Computed properties of BaSrMg4Ti4O14 (Cm)

This crystal was derived from SrMg2Ti2O7 (Imm2) by rearranging the Mg and Ti atoms into a pattern of space group Cm, then replacing 50% of the Sr by Ba in an ordered pattern.

Method
VASP relaxed the cell in HSE06, with PBE PAW potentials (O, Mg, Ti_sv, Sr_sv, Ba_sv_GW), a 520 eV cutoff, Gaussian smearing of 0.02 eV, 25% exact exchange screened at 0.2 1/Å, and energies, forces and stresses corrected to twice the k-points along each axis by r2SCAN's change. A copy was also relaxed with r2SCAN (VASP) and the machine-learned potential SevenNet-l3i5.

Computing times, on virtual CPUs of a shared AMD EPYC server
Method | k-points | One run
HSE06 (VASP) | 2×2×2 | 18 min on 16 CPUs
r2SCAN (VASP) | 4×4×4 | 4.2 min on 8 CPUs
mBJ (VASP) | 4×4×4 | 25 min on 6 CPUs
r2SCANh (VASP) | 2×2×2 | 7.8 min on 16 CPUs
SevenNet-l3i5 | n/a | 1.4 s on 1 CPU
One run is the wall time to compute the 24-atom cell from scratch, at fixed geometry with those k-points, plus any analysis of its bands, orbitals and charges, which differs between methods. Semilocal runs correct the energies, forces and stresses of HSE06 (VASP) for a coarse k-mesh, and a single run's time leaves them out.

The HSE06 k-mesh is coarse, which can put its gap about 0.1 eV off.

Properties
Property | Method and value
Band gap (eV) | HSE06 gives 2.54, r2SCAN gives 1.19
Formation energy (eV/atom) | HSE06 gives −3.042, r2SCAN gives −3.206, SevenNet-l3i5 gives −2.878
Volume per atom (Å³) | HSE06 gives 11.46, r2SCAN gives 11.48, SevenNet-l3i5 gives 11.89
Bulk modulus (GPa) | SevenNet-l3i5 gives 118

In HSE06 the valence edge is mainly O p; the conduction edge is mainly Ti d.

Stability
At 0 K, SevenNet-l3i5 finds no imaginary vibration at the zone centre.

Structure
The crystal is monoclinic, Cm (No. 8), with a = 5.820 Å, b = 16.302 Å, c = 5.796 Å, β = 90.2°. Its sites are O 2a (0.479, 0, 0.950), 2a (0.946, 0, 0.505), 4b (0.242, 0.1232, 0.213), 4b (0.211, 0.3644, 0.736), 4b (0.476, 0.2433, 0.968), 4b (0.477, 0.2607, 0.489), 4b (0.210, 0.3760, 0.211), 4b (0.238, 0.1350, 0.736); Mg 4b (0.226, 0.2502, 0.229), 4b (0.486, 0.3868, 0.469); Ti 4b (0.232, 0.2507, 0.725), 4b (0.475, 0.1150, 0.999); Ba 2a (0.978, 0, 0.967); Sr 2a (0.514, 0, 0.492).